Computed properties of Ba2In3Sn (Cm)

Ba2In3Sn was derived from Sr2In3Sn (Cm) by replacing Sr by Ba.

How was it computed?
r2SCAN: meta-GGA DFT, gave the structure
HSE06: hybrid DFT, relaxed for itself

Computing times, on virtual CPUs of a shared AMD EPYC server
Method | k-points | One run
r2SCAN | 9×9×7 | 3.6 min on 1 CPU
r2SCAN+SOC | 9×9×7 | 2.3 min on 6 CPUs
HSE06 | 7×7×6 | 70 s on 8 CPUs
One run is the wall time to compute the 6-atom cell from scratch, at fixed geometry with those k-points, plus any analysis of its bands, orbitals and charges, which differs between methods.

The plasma energy is the unscreened one, from the bands' slopes on the Fermi surface, which was sampled on a fine grid of its own, and not on the k-mesh. It is not the plasmon's energy, which is shifted by transitions between bands. Among metals that have been measured, Drude fits to optical data mostly come within 10% of such values for simple and noble metals. They are up to about 40% lower for transition metals and their compounds, and lower still for strongly correlated ones. The mean over directions is a root mean square. The resistivity is only the part that phonons cause in a perfect, ordered crystal, by the Boltzmann equation with harmonic phonons and no thermal expansion. In tests, half of 74 compounds measured 1.1 to 2 times r2SCAN's value, or 1.2 to 2.1 times PBEsol's, in part from their defects. A quarter measured more, carbides often several times as much, and a few about a third less than was computed. The mean over directions is the inverse of the mean conductivity, and is near a polycrystal's value. HSE06 tends to make a metal's bands too wide and its moments too large, so a GGA is often nearer to measurement. A review of the runs doubts the resistivity from phonons at 300 K (mean over directions) and Drude plasma energy (mean over directions) from PBEsol, as this method may have relaxed the cell to another structure than the given one.

Where are the atoms?
{"space_group": "Cm (No. 8)", "abc_angstrom": [12.348, 4.955, 8.298], "angles": [90, 128.04, 90], "sites": [["Ba", "2a", 0.0013, 0, 0.0134], ["Ba", "2a", 0.8884, 0, 0.3741], ["In", "2a", 0.6284, 0, 0.4388], ["In", "2a", 0.5907, 0, 0.7629], ["In", "2a", 0.2916, 0, 0.6128], ["Sn", "2a", 0.2634, 0, 0.9514]]}

What does the calculation predict?
Property | Method and value
Formation energy (eV/atom) | r2SCAN gives −0.635, HSE06 gives −0.569
Volume per atom (Å³) | r2SCAN gives 33.32, HSE06 gives 33.09
Resistivity from phonons at 300 K (mean over directions), in μΩ cm | r2SCAN gives 120.4
Drude plasma energy (mean over directions), in eV | r2SCAN gives 2.32

It has no band gap in r2SCAN. It has none in HSE06 either.

What is known of its stability?
At 0 K, r2SCAN finds no imaginary vibration in a supercell of 108 atoms.